Crystal record: MgZn3Se4 (Cc)

MgZn3Se4 was derived from ZnSe (P63mc) by replacing 25% of the Zn by Hg in an ordered pattern, then replacing Hg by Mg, then rearranging the Mg and Zn atoms into a pattern of space group Cc.

Structure relaxed by HSE06 in our DFT code. Relaxed separately: r2SCAN (our DFT code) and BLYP+U+D4 (our DFT code; an effective U of 5 eV on Zn d (orthogonalised atomic orbitals)).

Computing times, on virtual CPUs of a shared AMD EPYC server
Method | k-points | One run
HSE06 (our DFT code) | 4×4×4 | 4.2 min on 8 CPUs
HSE06 (VASP) | 2×2×2 | not given
r2SCAN (our DFT code) | 4×4×4 | 3 min on 2 CPUs
BLYP+U+D4 (our DFT code) | 4×4×4 | 95 s on 1 CPU
r2SCAN+D3(BJ)-ATM (our DFT code) | 4×4×4 | 2.1 min on 2 CPUs
HSEsol (our DFT code) | 2×2×2 | 69 s on 2 CPUs
One run is the wall time to compute the 16-atom cell from scratch, at fixed geometry with those k-points, plus any analysis of its bands, orbitals and charges, which differs between methods. Semilocal runs correct the energies, forces and stresses of HSE06 (VASP) for a coarse k-mesh, and a single run's time leaves them out.

The crystal is monoclinic (Cc). Its primitive cell in POSCAR format:
MgZn3Se4
1.0
-2.0347 3.5294 -6.6583
2.0392 -3.5267 -6.6692
-8.1537 -0.0034 0.0027
Mg Zn Se
2 6 8
Direct
0.3268 0.6662 0.3368
0.9125 0.5804 0.1652
0.3298 0.6676 0.8323
0.8269 0.1654 0.3348
0.8274 0.1607 0.833
0.9094 0.5787 0.6689
0.4108 0.0815 0.1671
0.4111 0.0863 0.6697
0.1391 0.4708 0.3399
0.147 0.4783 0.8259
0.6335 0.9859 0.3385
0.6408 0.9746 0.8336
0.728 0.3819 0.1621
0.7234 0.392 0.6683
0.221 0.8984 0.1635
0.2219 0.9034 0.676

At 0 K, the machine-learned potential PET-OMAD-S finds no imaginary vibration at the zone centre.

Band gap (eV): HSE06 gives 2.61, r2SCAN gives 2.16, BLYP+U+D4 gives 1.59
Formation energy (eV/atom): HSE06 gives −0.998, r2SCAN gives −0.988
Volume per atom (Å³): HSE06 gives 23.97, r2SCAN gives 23.62, BLYP+U+D4 gives 23.86
Harmonic-mean electron mass (m_e): r2SCAN gives 0.150, BLYP+U+D4 gives 0.126

In HSE06 the gap is direct in this ordered cell; the valence edge is mainly Se p; the conduction edge is mainly Zn s and Se s.